Relaxed structures: Cd2SeTe

One point defect at a time was put into Cd2SeTe: Te vacancy (site 2 of 2); Cd interstitial. The perfect cell has 32 atoms. Its lattice was held, and the atoms relaxed.

Cd2SeTe (Cm), relaxed in r2SCAN:
{"group": "Cm", "cell": {"a": 16.592, "b": 4.496, "c": 7.75, "beta": 117.81}, "sites": [["Cd", "2a", 0.2411, 0, 0.5904], ["Cd", "2a", 0.2588, 0.5, 0.0788], ["Cd", "2a", 0.4996, 0, 0.1736], ["Cd", "2a", 0.4997, 0.5, 0.6565], ["Se", "2a", 0.0581, 0, 0.3899], ["Se", "2a", 0.3161, 0, 0.9815], ["Te", "2a", 0.0666, 0.5, 0.8979], ["Te", "2a", 0.3083, 0.5, 0.4797]]}

A neutral Te vacancy (site 2 of 2) in Cd2SeTe (Cm), 32-atom cell, relaxed in r2SCAN:
31
Lattice="-3.6365 4.4956 6.844 3.6365 4.4956 -6.844 -12.9651 -4.4956 -6.8768" pbc="T T T"
Cd -8.134 0 -9.474
Cd -10.902 0 -9.258
Cd -3.507 2.146 -9.13
Cd -0.755 4.496 -6.211
Cd -9.109 -2.601 -5.829
Cd -9.109 2.6 -5.829
Cd -5.226 0 -5.665
Cd -5.313 4.496 -5.655
Se 1.698 4.496 -5.146
Se -6.659 2.245 -4.942
Se -2.87 4.496 -4.535
Se -11.265 -2.274 -4.427
Se -11.265 2.274 -4.427
Cd -10.956 0 -3.081
Cd -2.566 2.304 -3.008
Cd -2.566 6.687 -3.008
Cd -7.144 2.35 -2.286
Te -0.019 2.454 -1.741
Te -0.019 6.537 -1.741
Te -8.551 0 -1.615
Te -8.895 4.496 -1.647
Te -12.961 0 -1.027
Te -4.615 2.284 -1.029
Te -4.615 6.707 -1.029
Cd -4.361 4.496 0.717
Cd -0.622 2.245 1.019
Cd -0.622 6.746 1.019
Se -1.922 4.496 1.818
Se -10.296 2.25 1.902
Se -6.47 4.496 2.411
Cd -2.524 4.496 4.438

A neutral Te vacancy (site 2 of 2) in Cd2SeTe (Cm), 32-atom cell, relaxed in PBEsol:
31
Lattice="-3.5996 4.4517 6.7811 3.5996 4.4517 -6.7811 -12.8405 -4.4517 -6.8171" pbc="T T T"
Cd -8.043 0 -9.402
Cd -10.794 0 -9.181
Cd -3.477 2.122 -9.051
Cd -0.753 4.452 -6.167
Cd -9.023 -2.576 -5.783
Cd -9.023 2.576 -5.783
Cd -5.172 0 -5.618
Cd -5.266 4.452 -5.606
Se 1.676 4.452 -5.095
Se -6.592 2.221 -4.898
Se -2.841 4.452 -4.499
Se -11.161 -2.26 -4.377
Se -11.161 2.26 -4.377
Cd -10.848 0 -3.048
Cd -2.537 2.286 -2.979
Cd -2.537 6.618 -2.979
Cd -7.076 2.33 -2.27
Te -0.014 2.446 -1.722
Te -0.014 6.457 -1.722
Te -8.464 0 -1.601
Te -8.818 4.452 -1.639
Te -12.846 0 -1.031
Te -4.57 2.266 -1.024
Te -4.57 6.637 -1.024
Cd -4.319 4.452 0.712
Cd -0.614 2.224 1.011
Cd -0.614 6.68 1.011
Se -1.903 4.452 1.808
Se -10.191 2.23 1.883
Se -6.403 4.452 2.394
Cd -2.512 4.452 4.404

A neutral Cd interstitial in Cd2SeTe (Cm), 32-atom cell, relaxed in r2SCAN:
33
Lattice="-3.6365 4.4956 6.844 3.6365 4.4956 -6.844 -12.9651 -4.4956 -6.8768" pbc="T T T"
Cd -7.407 -0.019 -9.858
Cd -3.435 2.248 -9.22
Cd -6.736 2.248 -7.951
Te -9.358 -0.04 -7.778
Cd -9.107 -2.248 -6.068
Cd -9.136 2.248 -6.093
Cd -0.756 4.447 -6.071
Cd -5.282 -0.03 -5.714
Cd -5.282 4.526 -5.714
Se -6.6 2.248 -4.968
Se 1.683 4.486 -4.967
Se -11.253 -2.248 -4.488
Se -11.225 2.248 -4.461
Se -2.903 4.505 -4.474
Cd -2.697 2.248 -3.063
Cd -11.043 0.019 -3.014
Cd -2.715 6.743 -3.01
Cd 1.216 4.492 -2.363
Cd -6.735 2.248 -2.32
Te -8.464 0.127 -1.7
Te -8.464 4.368 -1.7
Te -0.271 2.248 -1.649
Te -0.267 6.743 -1.62
Te -4.647 6.743 -0.956
Te -12.995 0.04 -0.934
Te -4.42 2.248 -0.836
Cd -4.393 4.545 0.773
Cd -0.678 2.248 1.145
Cd -0.652 6.743 1.181
Se -10.28 2.248 1.837
Se -1.954 4.505 1.877
Se -6.539 4.487 2.37
Cd -2.421 4.5 4.481

A neutral Cd interstitial in Cd2SeTe (Cm), 32-atom cell, relaxed in PBEsol:
33
Lattice="-3.5996 4.4517 6.7811 3.5996 4.4517 -6.7811 -12.8405 -4.4517 -6.8171" pbc="T T T"
Cd -7.329 -0.024 -9.772
Cd -3.424 2.226 -9.132
Cd -6.662 2.226 -7.878
Te -9.258 -0.035 -7.711
Cd -9.018 -2.226 -6.015
Cd -9.045 2.226 -6.041
Cd -0.758 4.395 -6.015
Cd -5.246 -0.022 -5.674
Cd -5.246 4.474 -5.674
Se -6.549 2.226 -4.917
Se 1.661 4.442 -4.92
Se -11.144 -2.226 -4.442
Se -11.12 2.226 -4.43
Se -2.886 4.461 -4.438
Cd -10.929 0.024 -2.991
Cd -2.663 2.226 -3.044
Cd -2.694 6.678 -2.983
Cd -6.64 2.226 -2.287
Cd 1.21 4.45 -2.336
Te -8.383 0.138 -1.689
Te -8.383 4.314 -1.689
Te -0.264 2.226 -1.63
Te -0.268 6.678 -1.606
Te -4.613 6.678 -0.954
Te -12.857 0.035 -0.93
Te -4.348 2.226 -0.819
Cd -4.357 4.508 0.766
Cd -0.674 2.226 1.135
Cd -0.651 6.678 1.166
Se -10.182 2.226 1.822
Se -1.939 4.461 1.861
Se -6.486 4.442 2.343
Cd -2.39 4.453 4.445
